Relaxed structures: Ba2LaTaO6

In Ba2LaTaO6, one La atom in 4 was replaced by K, Cd or Sn. All runs used one cell of 40 atoms, in which the atoms and the lattice relaxed.

K substituting for La in Ba2LaTaO6 (R-3), 1 in 4, spin-polarized, relaxed in r2SCAN:
{"group": "R-3", "cell": {"a": 12.374, "c": 14.804}, "sites": [["Ba", "6c", 0, 0, 0.2411], ["Ba", "18f", 0.0023, 0.4992, 0.7441], ["K", "3a", 0, 0, 0], ["La", "9e", 0, 0.5, 0], ["O", "18f", 0.0099, 0.7872, 0.7631], ["O", "18f", 0.0246, 0.2916, 0.7477], ["O", "18f", 0.0482, 0.8979, 0.4223], ["O", "18f", 0.0544, 0.1918, 0.9089], ["Ta", "3b", 0, 0, 0.5], ["Ta", "9d", 0, 0.5, 0.5]]}

K substituting for La in Ba2LaTaO6 (R-3), 1 in 4, spin-polarized, relaxed in PBEsol:
{"group": "R-3", "cell": {"a": 12.279, "c": 14.705}, "sites": [["Ba", "6c", 0, 0, 0.2381], ["Ba", "18f", 0.0016, 0.4987, 0.7435], ["K", "3a", 0, 0, 0], ["La", "9e", 0, 0.5, 0], ["O", "18f", 0.0087, 0.7878, 0.7631], ["O", "18f", 0.0255, 0.294, 0.7459], ["O", "18f", 0.0473, 0.8961, 0.4224], ["O", "18f", 0.0511, 0.1903, 0.9081], ["Ta", "3b", 0, 0, 0.5], ["Ta", "9d", 0, 0.5, 0.5]]}

K substituting for La in Ba2LaTaO6 (R-3), 1 in 4, spin-polarized, relaxed in HISS:
{"group": "R-3", "cell": {"a": 12.353, "c": 14.725}, "sites": [["Ba", "6c", 0, 0, 0.2531], ["Ba", "18f", 0.0031, 0.4989, 0.7446], ["K", "3a", 0, 0, 0], ["La", "9e", 0, 0.5, 0], ["O", "18f", 0.0082, 0.7896, 0.7677], ["O", "18f", 0.0224, 0.2868, 0.7491], ["O", "18f", 0.0498, 0.9004, 0.4214], ["O", "18f", 0.0574, 0.1999, 0.9157], ["Ta", "3b", 0, 0, 0.5], ["Ta", "9d", 0, 0.5, 0.5]]}

Cd substituting for La in Ba2LaTaO6 (R-3), 1 in 4, spin-polarized, relaxed in r2SCAN:
{"group": "R-3", "cell": {"a": 12.197, "c": 14.779}, "sites": [["Ba", "6c", 0, 0, 0.2486], ["Ba", "18f", 0.0157, 0.5069, 0.7472], ["Cd", "3a", 0, 0, 0], ["La", "9e", 0, 0.5, 0], ["O", "18f", 0.0038, 0.2776, 0.7686], ["O", "18f", 0.0261, 0.789, 0.7459], ["O", "18f", 0.0333, 0.8859, 0.4215], ["O", "18f", 0.0817, 0.1799, 0.9122], ["Ta", "3b", 0, 0, 0.5], ["Ta", "9d", 0, 0.5, 0.5]]}

Cd substituting for La in Ba2LaTaO6 (R-3), 1 in 4, spin-polarized, relaxed in PBEsol:
{"group": "R-3", "cell": {"a": 12.116, "c": 14.652}, "sites": [["Ba", "6c", 0, 0, 0.2502], ["Ba", "18f", 0.016, 0.5069, 0.7471], ["Cd", "3a", 0, 0, 0], ["La", "9e", 0, 0.5, 0], ["O", "18f", 0.0021, 0.2795, 0.7696], ["O", "18f", 0.0267, 0.7921, 0.7444], ["O", "18f", 0.0309, 0.8835, 0.4206], ["O", "18f", 0.0807, 0.1799, 0.9128], ["Ta", "3b", 0, 0, 0.5], ["Ta", "9d", 0, 0.5, 0.5]]}

Sn substituting for La in Ba2LaTaO6 (R-3), 1 in 4, spin-polarized, relaxed in r2SCAN:
{"group": "R-3", "cell": {"a": 12.2, "c": 14.776}, "sites": [["Ba", "6c", 0, 0, 0.2521], ["Ba", "18f", 0.009, 0.5039, 0.7487], ["La", "9e", 0, 0.5, 0], ["O", "18f", 0.0058, 0.2794, 0.7673], ["O", "18f", 0.0255, 0.7892, 0.7473], ["O", "18f", 0.0372, 0.8883, 0.4216], ["O", "18f", 0.0777, 0.178, 0.9132], ["Sn", "3a", 0, 0, 0], ["Ta", "3b", 0, 0, 0.5], ["Ta", "9d", 0, 0.5, 0.5]]}

Sn substituting for La in Ba2LaTaO6 (R-3), 1 in 4, spin-polarized, relaxed in PBEsol:
{"group": "R-3", "cell": {"a": 12.132, "c": 14.649}, "sites": [["Ba", "6c", 0, 0, 0.2535], ["Ba", "18f", 0.0092, 0.504, 0.7485], ["La", "9e", 0, 0.5, 0], ["O", "18f", 0.0047, 0.2819, 0.7677], ["O", "18f", 0.0258, 0.7923, 0.7461], ["O", "18f", 0.0346, 0.8859, 0.4208], ["O", "18f", 0.0758, 0.1787, 0.9138], ["Sn", "3a", 0, 0, 0], ["Ta", "3b", 0, 0, 0.5], ["Ta", "9d", 0, 0.5, 0.5]]}
